Relaxed structures: FeGa4Al

A uniaxial stress strained FeGa4Al along [110]. Positive strain is tensile. Indices refer to the conventional cell of the ordered crystal (I4/mcm). The atoms and the rest of the lattice relaxed, so that the only stress is the imposed one.

FeGa4Al (I4/mcm), +1% uniaxial strain along [110], spin-polarized, relaxed in PBEsol (VASP):
{"group": "Fmmm", "cell": {"a": 8.754, "b": 8.866, "c": 9.477}, "sites": [["Al", "8e", 0.25, 0.25, 0], ["Fe", "8f", 0.25, 0.25, 0.25], ["Ga", "16m", 0, 0.156, 0.145], ["Ga", "16n", 0.1576, 0, 0.3565]]}

FeGa4Al (I4/mcm), +2% uniaxial strain along [110], spin-polarized, relaxed in PBEsol (VASP):
{"group": "Fmmm", "cell": {"a": 8.731, "b": 8.953, "c": 9.455}, "sites": [["Al", "8e", 0.25, 0.25, 0], ["Fe", "8f", 0.25, 0.25, 0.25], ["Ga", "16m", 0, 0.1552, 0.1459], ["Ga", "16n", 0.1583, 0, 0.3571]]}

FeGa4Al (I4/mcm), +3% uniaxial strain along [110], spin-polarized, relaxed in PBEsol (VASP):
{"group": "Fmmm", "cell": {"a": 8.706, "b": 9.041, "c": 9.434}, "sites": [["Al", "8e", 0.25, 0.25, 0], ["Fe", "8f", 0.25, 0.25, 0.25], ["Ga", "16m", 0, 0.1543, 0.147], ["Ga", "16n", 0.159, 0, 0.3577]]}

FeGa4Al (I4/mcm), +3% uniaxial strain along [110], other dimensions held, spin-polarized, relaxed in PBEsol (VASP):
{"group": "Fmmm", "cell": {"a": 8.778, "b": 9.041, "c": 9.498}, "sites": [["Al", "8e", 0.25, 0.25, 0], ["Fe", "8f", 0.25, 0.25, 0.25], ["Ga", "16m", 0, 0.1553, 0.1464], ["Ga", "16n", 0.1586, 0, 0.3571]]}
